Relaxed structures: Ga2SeS

The S and Se atoms of Ga2SeS were arranged in different patterns on the sites that they share. All patterns used one cell of 16 atoms with 8 of these sites, and the atoms and the lattice relaxed.

Ga2SeS (P-6m2), P-6m2 order with 33% unlike pairs, relaxed in PBE+D3(BJ) (GPAW):
{"group": "P-6m2", "cell": {"a": 3.695, "c": 15.646}, "sites": [["Ga", "2h", "1/3", "2/3", 0.4215], ["Ga", "2i", "2/3", "1/3", 0.0782], ["S", "2g", 0, 0, 0.354], ["Se", "2h", "1/3", "2/3", 0.1564]]}

Ga2SeS (P3m1), P3m1 order with 17% unlike pairs, relaxed in PBE+D3(BJ) (GPAW):
{"group": "P3m1", "cell": {"a": 3.694, "c": 31.243}, "sites": [["Ga", "1a", 0, 0, 0.0381], ["Ga", "1a", 0, 0, 0.4594], ["Ga", "1a", 0, 0, 0.538], ["Ga", "1a", 0, 0, 0.9598], ["Ga", "1c", "2/3", "1/3", 0.2172], ["Ga", "1c", "2/3", "1/3", 0.2957], ["Ga", "1c", "2/3", "1/3", 0.7092], ["Ga", "1c", "2/3", "1/3", 0.7877], ["S", "1b", "1/3", "2/3", 0.3295], ["S", "1b", "1/3", "2/3", 0.8216], ["S", "1c", "2/3", "1/3", 0.4257], ["S", "1c", "2/3", "1/3", 0.5719], ["Se", "1b", "1/3", "2/3", 0.178], ["Se", "1b", "1/3", "2/3", 0.6701], ["Se", "1c", "2/3", "1/3", 0.0774], ["Se", "1c", "2/3", "1/3", 0.9207]]}

Ga2SeS (P3m1), P3m1 order with 0% unlike pairs, relaxed in PBE+D3(BJ) (GPAW):
{"group": "P3m1", "cell": {"a": 3.694, "c": 15.615}, "sites": [["Ga", "1a", 0, 0, 0.071], ["Ga", "1a", 0, 0, 0.9139], ["Ga", "1c", "2/3", "1/3", 0.4291], ["Ga", "1c", "2/3", "1/3", 0.5861], ["S", "1b", "1/3", "2/3", 0.6537], ["S", "1c", "2/3", "1/3", 0.8463], ["Se", "1b", "1/3", "2/3", 0.3506], ["Se", "1c", "2/3", "1/3", 0.1494]]}

Ga2SeS (P-6m2), P-6m2 order with 0% unlike pairs, relaxed in PBE+D3(BJ) (GPAW):
{"group": "P-6m2", "cell": {"a": 3.694, "c": 31.234}, "sites": [["Ga", "2h", "1/3", "2/3", 0.0393], ["Ga", "2h", "1/3", "2/3", 0.4608], ["Ga", "2i", "2/3", "1/3", 0.2032], ["Ga", "2i", "2/3", "1/3", 0.2817], ["S", "2g", 0, 0, 0.0731], ["S", "2h", "1/3", "2/3", 0.1694], ["Se", "2g", 0, 0, 0.4216], ["Se", "2h", "1/3", "2/3", 0.3209]]}
